Computed properties of NbPb2CGe2 (I-4m2)

This crystal was modelled from SnSi2CGe2 (I-4m2; itself made from SiGe by substitution) by replacing Si by Pb, then replacing Sn by Nb.

Our DFT code relaxed the cell in PBEsol, with our DFT code's soft PAW datasets, plane waves to 420 eV, Gaussian smearing of 0.1 eV. A copy was also relaxed with the hybrid HSE06 (our DFT code), the machine-learned potential SevenNet-0 and GAM (VASP).

Computing times, on virtual CPUs of a shared AMD EPYC server
Method | k-points | One run
PBEsol (our DFT code) | 9×9×9 | 45 s on 1 CPU
GAM (VASP) | 9×9×9 | not given
HSE06 (our DFT code) | 7×7×7 | 57 s on 6 CPUs
SevenNet-0 | n/a | under 1 s on 1 CPU
One run is the wall time to compute the 6-atom cell from scratch, at fixed geometry with those k-points, plus any analysis of its bands, orbitals and charges, which differs between methods.

The cell's proportions changed by 54% as it relaxed. A machine-learned potential finds that this structure, once disturbed, distorts and gains at least 301 meV per atom. The formation energy's elemental references include diamond-cubic C. HSE06 tends to make a metal's bands too wide and its moments too large, so a GGA is often nearer to measurement. GAM is a nonseparable gradient functional of the Minnesota family, made for molecules, including those with transition metals. The density of states is a broadened average over interpolated bands, and can be 20% or more from the value at the Fermi level itself.

The crystal is tetragonal (I-4m2). Its primitive cell in fractional coordinates:
a, b, c = 3.419, 3.419, 11.704 Å; α, β, γ = 98.4°, 81.6°, 90°
C 0.75 0.75 0.5
Pb 0.8135 0.1865 0.373
Pb 0.1865 0.8135 0.627
Ge 0.0845 0.4155 0.831
Ge 0.4155 0.0845 0.169
Nb 0.5 0.5 0

At 0 K, PBEsol finds it unstable, with imaginary vibration at the zone centre (down to 54i cm⁻¹). In PBEsol it is unstable against its elements.

Method | Formation energy (eV/atom) | Volume per atom (Å³) | Density of states at E_F (states/eV per atom) | Highest phonon at Γ (cm⁻¹)
PBEsol | 0.924 | 22.31 | 0.53 | 519
HSE06 | 0.981 | 23.33 | 0.40 | 492
SevenNet-0 | 0.843 | 24.52 | n/a | 450
GAM | 1.184 | 25.02 | 0.59 | n/a

It has no band gap in PBEsol, and the states at the Fermi level are mainly Nb d and Ge p. It has none in HSE06 either. r2SCAN in our DFT code has no result, as it relaxes the crystal to another structure.